Relaxed structures: CaMnSi

A uniaxial stress strained CaMnSi along [001]. Positive strain is tensile. The atoms and the rest of the lattice relaxed, so that the only stress is the imposed one.

CaMnSi (P4/nmm), spin-polarized, relaxed in PBE (GPAW):
{"group": "P4/nmm", "origin": 2, "cell": {"a": 3.941, "c": 7.744}, "sites": [["Ca", "2c", 0.25, 0.25, 0.3251], ["Mn", "2a", 0.25, 0.75, 0], ["Si", "2c", 0.25, 0.25, 0.8241]]}

CaMnSi (P4/nmm), -0.75% uniaxial strain along [001], spin-polarized, relaxed in PBE (GPAW):
{"group": "P4/nmm", "origin": 2, "cell": {"a": 3.946, "c": 7.682}, "sites": [["Ca", "2c", 0.25, 0.25, 0.326], ["Mn", "2a", 0.25, 0.75, 0], ["Si", "2c", 0.25, 0.25, 0.8228]]}

CaMnSi (P4/nmm), +0.75% uniaxial strain along [001], spin-polarized, relaxed in PBE (GPAW):
{"group": "P4/nmm", "origin": 2, "cell": {"a": 3.936, "c": 7.798}, "sites": [["Ca", "2c", 0.25, 0.25, 0.3242], ["Mn", "2a", 0.25, 0.75, 0], ["Si", "2c", 0.25, 0.25, 0.8252]]}

CaMnSi (P4/nmm), +1.5% uniaxial strain along [001], spin-polarized, relaxed in PBE (GPAW):
{"group": "P4/nmm", "origin": 2, "cell": {"a": 3.932, "c": 7.856}, "sites": [["Ca", "2c", 0.25, 0.25, 0.3233], ["Mn", "2a", 0.25, 0.75, 0], ["Si", "2c", 0.25, 0.25, 0.8264]]}

CaMnSi (P4/nmm), +1.5% uniaxial strain along [001], other dimensions held, spin-polarized, relaxed in PBE (GPAW):
{"group": "P4/nmm", "origin": 2, "cell": {"a": 3.941, "c": 7.856}, "sites": [["Ca", "2c", 0.25, 0.25, 0.3227], ["Mn", "2a", 0.25, 0.75, 0], ["Si", "2c", 0.25, 0.25, 0.8269]]}
